Trigonal CaTiO2S from first principles

This crystal was derived from CaTiO2Se (P3m1; itself made from Pr2O2S by substitution) by replacing Se by S.

Our DFT code relaxed the cell in PBE, with our DFT code's soft PAW datasets, plane waves to 420 eV, Gaussian smearing of 0.1 eV. That geometry also served for G0W0@PBEsol (VASP). A copy was also relaxed with the machine-learned potential MACE-MPA-0.

Computing times, on virtual CPUs of a shared Intel Xeon (Granite Rapids) server
Method | k-points | One run
PBE (our DFT code) | 11×11×5 | 14 s on 1 CPU
r2SCAN (VASP) | 11×11×5 | not given
HSE06 (our DFT code) | 6×6×3 | 99 s on 1 CPU
G0W0@PBEsol (VASP) | 5×5×3 | not given
MACE-MPA-0 | n/a | under 1 s on 1 CPU
One run is the wall time to compute the 5-atom cell from scratch, at fixed geometry with those k-points, plus any analysis of its bands, orbitals and charges, which differs between methods.

The G0W0@PBEsol k-mesh misses a band edge, which was reached by a step of 0.17 eV along the PBE bands. The formation energy's elemental references include the S8 molecule.

The crystal is trigonal (P3m1). Its primitive cell in extended XYZ format, in Å:
5
Lattice="3.5935 0 0 -1.7968 3.1121 0 0 0 6.3621" pbc="T T T"
O 0 2.075 3.747
O 1.797 1.037 2.19
Ca 1.797 1.037 4.615
Ti 0 2.075 1.898
S 0 0 0.274

Ca has 4 O at 2.25 to 2.42 and 3 S at 2.90 Å; Ti has 4 O at 1.85 to 2.10 and 3 S at 2.63 Å.

Property | PBE | G0W0@PBEsol | MACE-MPA-0
Band gap (eV) | 1.35 | 2.84 | n/a
Formation energy (eV/atom) | −2.512 | n/a | −2.583
Volume per atom (Å³) | 14.23 | n/a | 14.17
Bulk modulus (GPa) | 112 | n/a | 109
Harmonic-mean hole mass (m_e) | 0.80 | n/a | n/a
Shear modulus (GPa) | 43 | n/a | 39

In PBE the gap is indirect; the valence edge is mainly S p; the conduction edge is mainly Ti d.

At 0 K, PBE finds no imaginary vibration at the zone centre, though MACE-MPA-0 finds a vibration that is very soft or unstable.